Relaxed structures: Al3GaN4

In Al3GaN4, one N atom in 16 (next to 6 Al) was replaced by C, O or Se. All runs used one cell of 32 atoms, in which the atoms and the lattice relaxed.

C substituting for N (next to 6 Al) in Al3GaN4 (Pm-3m), 1 in 16, spin-polarized, relaxed in PBEsol (VASP):
{"group": "Im-3m", "cell": {"a": 8.217}, "sites": [["Al", "12d", 0, 0.25, 0.5], ["Al", "12e", 0, 0, 0.2499], ["C", "2a", 0, 0, 0], ["Ga", "8c", 0.25, 0.25, 0.25], ["N", "6b", 0, 0, 0.5], ["N", "24h", 0, 0.252, 0.252]]}

O substituting for N (next to 6 Al) in Al3GaN4 (Pm-3m), 1 in 16, spin-polarized, relaxed in PBEsol (VASP):
{"group": "Im-3m", "cell": {"a": 8.241}, "sites": [["Al", "12d", 0, 0.25, 0.5], ["Al", "12e", 0, 0, 0.2573], ["Ga", "8c", 0.25, 0.25, 0.25], ["N", "6b", 0, 0, 0.5], ["N", "24h", 0, 0.2484, 0.2484], ["O", "2a", 0, 0, 0]]}

Se substituting for N (next to 6 Al) in Al3GaN4 (Pm-3m), 1 in 16, spin-polarized, relaxed in PBEsol (VASP):
{"group": "Im-3m", "cell": {"a": 8.402}, "sites": [["Al", "12d", 0, 0.25, 0.5], ["Al", "12e", 0, 0, 0.2758], ["Ga", "8c", 0.25, 0.25, 0.25], ["N", "6b", 0, 0, 0.5], ["N", "24h", 0, 0.2539, 0.2539], ["Se", "2a", 0, 0, 0]]}
